Relaxed structures: Cu2SiSe3

In Cu2SiSe3, a fraction x of the Cu atoms was replaced by Ag. Every composition used one cell of 12 atoms with 4 of these sites, and the atoms and the lattice relaxed.

Cu2SiSe3 (Cmc21), relaxed in r2SCAN+D4 (our DFT code):
{"group": "Cmc2_1", "cell": {"a": 11.504, "b": 6.686, "c": 6.372}, "sites": [["Cu", "8b", 0.1625, 0.1639, 0.501], ["Se", "4a", 0, 0.3388, 0.6526], ["Se", "8b", 0.1643, 0.1736, 0.1281], ["Si", "4a", 0, 0.3301, 0.0296]]}

Cu2SiSe3 (Cmc21), relaxed in rMS-RPBEl (VASP):
{"group": "Cmc2_1", "cell": {"a": 11.622, "b": 6.748, "c": 6.42}, "sites": [["Cu", "8b", 0.1629, 0.1614, 0.5014], ["Se", "4a", 0, 0.3377, 0.652], ["Se", "8b", 0.1642, 0.1752, 0.1283], ["Si", "4a", 0, 0.3317, 0.029]]}

Cu2SiSe3 (Cmc21), relaxed in B3LYP (our DFT code):
{"group": "Cmc2_1", "cell": {"a": 11.859, "b": 6.899, "c": 6.526}, "sites": [["Cu", "8b", 0.1633, 0.1614, 0.5013], ["Se", "4a", 0, 0.3453, 0.657], ["Se", "8b", 0.1606, 0.1783, 0.1251], ["Si", "4a", 0, 0.3321, 0.0307]]}

Cu3AgSi2Se6 (P1), relaxed in HSE06 (our DFT code):
12
Lattice="5.9042 -3.4412 -0.0149 5.9126 3.4557 0.0069 -0.0045 0.0209 6.481" pbc="T T T"
Cu 9.921 1.113 0.038
Se 5.89 1.089 2.196
Se 3.996 -2.182 2.417
Se 7.799 -2.186 2.595
Si 5.88 -1.11 3.048
Cu 9.928 -1.049 3.19
Cu 7.799 2.314 3.195
Se 5.757 -0.991 5.433
Se 7.853 2.079 5.614
Se 4.114 2.337 5.631
Si 5.917 1.18 6.259
Ag 1.927 1.098 6.482

Cu3AgSi2Se6 (P1), relaxed in PBEsol (our DFT code):
12
Lattice="5.8104 -3.3811 -0.0096 5.8162 3.391 0.0039 -0.0032 0.0128 6.4366" pbc="T T T"
Cu 3.932 -2.282 0.028
Ag 1.887 1.087 0.031
Se 5.801 1.116 2.212
Se 3.89 -2.196 2.373
Se 7.73 -2.202 2.578
Si 5.791 -1.115 3.03
Cu 9.774 -1.058 3.174
Cu 7.688 2.234 3.176
Se 5.665 -1.021 5.422
Se 7.764 2.081 5.549
Se 3.999 2.321 5.562
Si 5.819 1.174 6.219

Cu3AgSi2Se6 (P1), relaxed in r2SCAN (our DFT code):
12
Lattice="5.8609 -3.4121 -0.0154 5.869 3.4261 0.0053 -0.0056 0.0198 6.4758" pbc="T T T"
Cu 3.97 -2.311 0.031
Ag 1.92 1.076 0.022
Se 5.848 1.111 2.21
Se 3.944 -2.188 2.393
Se 7.767 -2.192 2.602
Si 5.836 -1.11 3.05
Cu 9.857 -1.05 3.186
Cu 7.75 2.274 3.188
Se 5.702 -1.002 5.441
Se 7.812 2.071 5.585
Se 4.068 2.344 5.604
Si 5.87 1.183 6.253

CuAgSiSe3 (P21), relaxed in PBEsol (our DFT code):
{"group": "P2_1", "cell": {"a": 6.816, "b": 6.497, "c": 6.849, "beta": 119.43}, "sites": [["Ag", "2a", 0.0053, 0.5035, 0.6846], ["Cu", "2a", 0.3309, 0.9997, 0.0125], ["Se", "2a", 0.0058, 0.6061, 0.3143], ["Se", "2a", 0.3594, 0.1611, 0.3379], ["Se", "2a", 0.3667, 0.6378, 0.0312], ["Si", "2a", 0.3361, 0.5321, 0.3299]]}

CuAgSiSe3 (P21), relaxed in r2SCAN (our DFT code):
{"group": "P2_1", "cell": {"a": 6.889, "b": 6.529, "c": 6.93, "beta": 119.39}, "sites": [["Ag", "2a", 0.0104, 0.5074, 0.6847], ["Cu", "2a", 0.3286, 0.9986, 0.0118], ["Se", "2a", 0.0116, 0.6045, 0.3118], ["Se", "2a", 0.3637, 0.1623, 0.3405], ["Se", "2a", 0.3719, 0.6362, 0.0392], ["Si", "2a", 0.3387, 0.5314, 0.3313]]}

CuAgSiSe3 (P21), relaxed in r2SCAN+D4 (our DFT code):
{"group": "P2_1", "cell": {"a": 6.854, "b": 6.503, "c": 6.896, "beta": 119.36}, "sites": [["Ag", "2a", 0.0102, 0.5073, 0.6854], ["Cu", "2a", 0.3279, 0.9985, 0.012], ["Se", "2a", 0.0108, 0.6046, 0.3123], ["Se", "2a", 0.3632, 0.1623, 0.3402], ["Se", "2a", 0.3722, 0.6362, 0.0386], ["Si", "2a", 0.3385, 0.5314, 0.3312]]}

CuAgSiSe3 (P21), relaxed in B3LYP (our DFT code):
{"group": "P2_1", "cell": {"a": 7.07, "b": 6.658, "c": 7.109, "beta": 119.45}, "sites": [["Ag", "2a", 0.0133, 0.5081, 0.6843], ["Cu", "2a", 0.3256, 0.9973, 0.0068], ["Se", "2a", 0.0204, 0.6047, 0.3148], ["Se", "2a", 0.3668, 0.1657, 0.3453], ["Se", "2a", 0.3709, 0.6323, 0.0449], ["Si", "2a", 0.3412, 0.5322, 0.3338]]}

CuAg3Si2Se6 (P1), relaxed in HSE06 (our DFT code):
12
Lattice="6.0729 -3.5729 0.0317 6.0851 3.5941 -0.0144 0.0099 -0.0449 6.606" pbc="T T T"
Se 6.053 0.986 2.191
Se 4.186 -2.194 2.406
Se 7.952 -2.198 2.562
Si 6.05 -1.168 3.074
Ag 1.905 -1.119 3.342
Ag 10.23 -1.028 3.357
Se 5.934 -1.071 5.493
Se 8.083 2.028 5.904
Se 4.281 2.301 5.922
Si 6.11 1.09 6.41
Ag 1.936 1.043 6.483
Cu 4.224 -2.5 6.61

CuAg3Si2Se6 (P1), relaxed in PBEsol (our DFT code):
12
Lattice="5.9495 -3.5012 0.0281 5.9616 3.5223 -0.0106 0.0097 -0.0369 6.5814" pbc="T T T"
Se 5.931 0.992 2.188
Se 4.057 -2.196 2.357
Se 7.85 -2.204 2.544
Si 5.932 -1.178 3.055
Ag 7.817 2.378 3.333
Ag 10.056 -1.028 3.367
Se 5.813 -1.088 5.486
Se 7.965 2.062 5.869
Se 4.137 2.316 5.887
Si 5.984 1.099 6.379
Ag 7.824 -2.424 6.527
Cu 4.128 -2.404 6.576

CuAg3Si2Se6 (P1), relaxed in r2SCAN (our DFT code):
12
Lattice="6.0199 -3.5569 0.052 6.0299 3.5745 -0.017 0.0195 -0.0657 6.6063" pbc="T T T"
Se 6.004 0.978 2.205
Se 4.127 -2.2 2.399
Se 7.908 -2.199 2.555
Si 5.998 -1.185 3.079
Ag 1.873 -1.092 3.375
Ag 10.162 -1.02 3.399
Se 5.873 -1.115 5.512
Se 8.05 1.98 5.907
Se 4.242 2.29 5.929
Si 6.064 1.058 6.425
Ag 1.919 1.004 6.454
Cu 4.206 -2.501 6.628

Ag2SiSe3 (Cmc21), relaxed in r2SCAN+D4 (our DFT code):
{"group": "Cmc2_1", "cell": {"a": 12.015, "b": 7.32, "c": 6.637}, "sites": [["Ag", "8b", 0.1463, 0.1384, 0.5008], ["Se", "4a", 0, 0.3641, 0.6753], ["Se", "8b", 0.1586, 0.2014, 0.1136], ["Si", "4a", 0, 0.343, 0.0363]]}

Ag2SiSe3 (Cmc21), relaxed in rMS-RPBEl (VASP):
{"group": "Cmc2_1", "cell": {"a": 12.286, "b": 7.33, "c": 6.717}, "sites": [["Ag", "8b", 0.147, 0.1416, 0.4982], ["Se", "4a", 0, 0.3621, 0.6772], ["Se", "8b", 0.1569, 0.1999, 0.1144], ["Si", "4a", 0, 0.3426, 0.0381]]}
